Ga2TaNbO8 (Cm)

Ga2TaNbO8 was derived from AlNbO4 (C2/m) by replacing Al by Y, then replacing Y by Ga, then replacing 50% of the Nb by Ta in an ordered pattern.

Method
The geometry is from r2SCAN (500 eV cutoff) under symmetry constraints. Single-point runs followed with the hybrid HSE06. Values from PBEsol follow a separate relaxation.

Computing times, on virtual CPUs of a shared AMD EPYC server
Method | k-points | One run
r2SCAN | 8×8×4 | 2 min on 1 CPU
PBEsol | 8×8×4 | 1.7 min on 1 CPU
r2SCAN+D3(BJ) | 8×8×4 | 84 s on 1 CPU
HSE06 | 4×4×3 | 85 s on 1 CPU
RS-DDH | 4×4×3 | 92 s on 1 CPU
One run is the wall time to compute the 12-atom cell from scratch, at fixed geometry with those k-points, plus any analysis of its bands, orbitals and charges, which differs between methods. One run of RS-DDH leaves out the run for its permittivity.

Properties
Property | r2SCAN | HSE06 | PBEsol
Band gap (eV) | 4.16 | 5.25 | 3.71
Formation energy (eV/atom) | −2.621 | n/a | −2.448
Volume per atom (Å³) | 12.43 | n/a | 12.45
Mean static permittivity | 14.2 | n/a | 14.9
Bulk modulus (GPa) | n/a | n/a | 185
Mean electronic permittivity | 4.08 | n/a | 4.43

In r2SCAN the gap is indirect; the valence edge is mainly O p; the conduction edge is mainly Nb d.

Stability
At 0 K, r2SCAN finds no imaginary vibration at the zone centre.

Structure
The crystal is monoclinic (Cm). Its primitive cell in extended XYZ format, in Å:
12
Lattice="6.2452 -1.8992 0.0033 6.2452 1.8992 0.0033 -2.0332 0 6.2891" pbc="T T T"
O -0.063 0 2.314
O 10.52 0 3.999
O 1.693 0 0.101
O 8.767 0 6.197
O 1.914 0 4.07
O 8.534 0 2.24
O 3.919 0 1.877
O 6.53 0 4.415
Ga 1.825 0 1.969
Ga 8.641 0 4.307
Ta -0.182 0 4.588
Nb 10.647 0 1.696

Ta has 6 O at 1.81 to 2.28 Å; Nb has 6 O at 1.79 to 2.31 Å; Ga has 6 O at 1.87 to 2.11 Å.